Crystal record: Mg2LiCd3Cu2 (C222)

Mg2LiCd3Cu2 was modelled from MgAg2Cu (I4/mmm) by replacing 75% of the Ag by Cd in an ordered pattern, then replacing Ag by Li.

Method
Our DFT code relaxed the cell in r2SCAN, with our DFT code's soft PAW datasets, plane waves to 500 eV, Gaussian smearing of 0.1 eV. A copy was also relaxed with PBEsol (our DFT code) and the machine-learned potential SevenNet-l3i5.

Computing times, on virtual CPUs of a shared AMD EPYC server
Method | k-points | One run
r2SCAN (our DFT code) | 8×8×6 | 2.1 min on 1 CPU
r2SCAN (GPAW) | 8×8×6 | not given
PBEsol (our DFT code) | 8×8×6 | 92 s on 1 CPU
MS-B86bl (VASP) | 8×8×6 | not given
HSE06 (our DFT code) | 7×7×5 | 81 s on 6 CPUs
SevenNet-l3i5 | n/a | under 1 s on 1 CPU
One run is the wall time to compute the 8-atom cell from scratch, at fixed geometry with those k-points, plus any analysis of its bands, orbitals and charges, which differs between methods.

The density of states is a broadened average over interpolated bands, and can be 20% or more from the value at the Fermi level itself.

Structure
The crystal is orthorhombic (C222). Its primitive cell in JSON:
{"lattice_angstrom": [[-2.0388, 2.0388, 4.1335], [2.0388, -2.0388, 4.1335], [4.0918, 4.0918, 0.0]], "species": ["Mg", "Mg", "Cu", "Cu", "Cd", "Cd", "Cd", "Li"], "fractional": [[0.0, 0.0, 0.9897], [0.5, 0.5, 0.5103], [0.5, 0.5, 0.0027], [0.0, 0.0, 0.4973], [0.5, 0.0, 0.25], [0.0, 0.5, 0.75], [0.0, 0.5, 0.25], [0.5, 0.0, 0.75]]}

Stability
At 0 K, PBEsol finds almost no stiffness against one strain.

Properties
Property | r2SCAN | PBEsol | SevenNet-l3i5
Formation energy (eV/atom) | −0.030 | −0.048 | −0.057
Volume per atom (Å³) | 17.24 | 16.88 | 17.72
Bulk modulus (GPa) | n/a | n/a | 58
Density of states at E_F (states/eV per atom) | 0.23 | 0.24 | n/a
Highest phonon at Γ (cm⁻¹) | n/a | 355 | 328

It has no band gap in r2SCAN. It has none in HSE06 either.